Relaxed structures: SiGe

The amount of As in SiGe was varied, by putting it in place of one Ge atom (site 3 of 5) in cells of 20 and 10 atoms. In each cell the atoms and the lattice relaxed.

SiGe (Cm), relaxed in PBEsol (GPAW):
{"group": "Cm", "cell": {"a": 20.407, "b": 3.932, "c": 5.554, "beta": 105.73}, "sites": [["Ge", "2a", 0.0018, 0, 0.4974], ["Ge", "2a", 0.1971, 0.5, 0.4539], ["Ge", "2a", 0.2989, 0, 0.0452], ["Ge", "2a", 0.3003, 0.5, 0.3063], ["Ge", "2a", 0.402, 0, 0.897], ["Si", "2a", 0.002, 0.5, 0.247], ["Si", "2a", 0.0989, 0.5, 0.095], ["Si", "2a", 0.1003, 0, 0.8564], ["Si", "2a", 0.1972, 0, 0.7038], ["Si", "2a", 0.4017, 0.5, 0.6478]]}

As substituting for Ge (site 3 of 5) in SiGe (Cm), 10% As, relaxed in PBEsol (GPAW):
20
Lattice="-1.4939 3.9266 5.3364 1.4997 3.9491 -5.3513 -10.1633 -1.9764 -0.0128" pbc="T T T"
Si -0.756 3.949 -4.63
Si -2.939 3.938 -3.752
Si -7.174 1.974 -3.508
As 0.705 3.94 -2.674
Ge -3.337 1.966 -2.429
Ge -5.667 1.965 -1.633
Si 0.326 1.936 -1.308
Si 0.334 5.947 -1.325
Si -1.878 1.982 -0.509
Si -1.865 5.89 -0.52
Ge -5.988 -0.012 -0.238
Ge -6 3.946 -0.25
Ge -8.318 0.005 0.538
Ge -8.324 3.913 0.528
Si -2.258 3.94 0.749
Si -4.452 3.932 1.577
Si -8.678 1.962 1.868
Ge -0.782 3.931 2.648
Ge -4.816 1.968 2.91
Ge -7.137 1.954 3.698

As substituting for Ge (site 3 of 5) in SiGe (Cm), 20% As, relaxed in PBEsol (GPAW) (doubtful):
10
Lattice="-0.0002 3.9458 -0.0001 -1.5006 0 5.3304 10.1692 -1.9734 0.0115" pbc="T T T"
Ge 1.841 1.973 0.548
Si 7.899 1.973 0.727
Si 5.727 1.973 1.616
Si 1.493 0 1.858
As 9.376 1.972 2.666
Ge 5.328 0 2.928
Ge 3.001 0 3.722
Si 8.997 0 4.036
Si 6.798 0 4.835
Ge 2.676 1.973 5.117
